HfTi5Fe4Ni2 (I4/mmm)

This crystal was built from Hf3Fe2Ni (P4/mmm) by replacing 83.3% of the Hf by Ti in an ordered pattern.

How was it computed?
Structure relaxed by r2SCAN in a DFT program. Relaxed separately: PBEsol and the machine-learned potential PET-OMat-S.

Computing times, on virtual CPUs of a shared AMD EPYC server
Method | k-points | One run
r2SCAN | 7×7×7 | 63 s on 1 CPU
PBEsol | 7×7×7 | 42 s on 1 CPU
r2SCAN+rVV10 | 7×7×7 | 74 s on 2 CPUs
PET-OMat-S | n/a | under 1 s on 1 CPU
One run is the wall time to compute the 12-atom cell from scratch, at fixed geometry with those k-points, plus any analysis of its bands, orbitals and charges, which differs between methods.

The properties listed below are for a state with no moment on Fe or Ni. The density of states is a broadened average over interpolated bands, and can be 20% or more from the value at the Fermi level itself.

Where are the atoms?
The crystal is tetragonal (I4/mmm). Its primitive cell in POSCAR format:
HfTi5Fe4Ni2
1.0
-2.9905 0 -2.9905
-2.9905 0 2.9905
2.9905 8.9447 0
Fe Ni Hf Ti
4 2 1 5
Direct
0.0872 0.5872 0.1744
0.5872 0.0872 0.1744
0.4128 0.9128 0.8256
0.9128 0.4128 0.8256
0.25 0.75 0.5
0.75 0.25 0.5
0 0 0
0.5 0.5 0
0.1675 0.1675 0.3351
0.6656 0.6656 0.3313
0.3344 0.3344 0.6687
0.8325 0.8325 0.6649

What is known of its stability?
At 0 K, PBEsol finds no imaginary vibration at the zone centre. Its r2SCAN energy of mixing from Hf3Fe2Ni and Ti3Fe2Ni in the P4/mmm structure is +23 meV/atom.

What does the calculation predict?
Property | r2SCAN | PBEsol | PET-OMat-S
Formation energy (eV/atom) | −0.216 | −0.391 | −0.366
Volume per atom (Å³) | 13.33 | 13.07 | 13.58
Bulk modulus (GPa) | n/a | 192 | 160
Density of states within 0.4 eV of E_F (states/eV per atom) | 0.85 | 0.94 | n/a
Shear modulus (GPa) | n/a | 66 | 56
Debye temperature from elasticity (K) | n/a | 407 | 379

It has no band gap in r2SCAN, and the states at the Fermi level are mainly Ti d, Fe d and Ni d.